PdSb2S6 (C2/m)

The starting structure is that of Ta2PdSe6 (C2/m), with Se replaced by S and Ta replaced by Sb.

How was it computed?
rev-vdW-DF2: plane-wave DFT (VASP), gave the structure

Computing times, on virtual CPUs of a shared server
Method | k-points | One run
rev-vdW-DF2 (VASP) | 9×9×9 | 2.7 min on 8 CPUs
r2SCAN (VASP) | 9×9×9 | 7.5 min on 8 CPUs
One run is the wall time to compute the 9-atom cell from scratch, at fixed geometry with those k-points, plus any analysis of its bands, orbitals and charges, which differs between methods.

A machine-learned potential finds that this structure, once disturbed, distorts and gains at least 38 meV per atom. The density of states is a broadened average over interpolated bands, and can be 20% or more from the value at the Fermi level itself. The formation energy's elemental references include the S8 molecule.

Where are the atoms?
The crystal is monoclinic (C2/m). Its primitive cell in extended XYZ format, in Å:
9
Lattice="0 -3.8251 0 -5.2523 1.9125 -0.5501 -1.9498 1.9125 -9.8741" pbc="T T T"
S -4.947 0 -9.715
S -2.255 0 -0.709
S -2.406 0 -4.557
S -2.67 -1.913 -7.644
S -4.532 1.913 -2.78
S -4.796 0 -5.867
Pd 0 0 0
Sb -6.3 1.913 -7.212
Sb -0.902 -1.913 -3.212

What does the calculation predict?
Method | Formation energy (eV/atom) | Volume per atom (Å³) | Density of states at E_F (states/eV per atom)
rev-vdW-DF2 | −0.219 | 21.59 | 0.30

It has no band gap in rev-vdW-DF2, and the states at the Fermi level are mainly S p.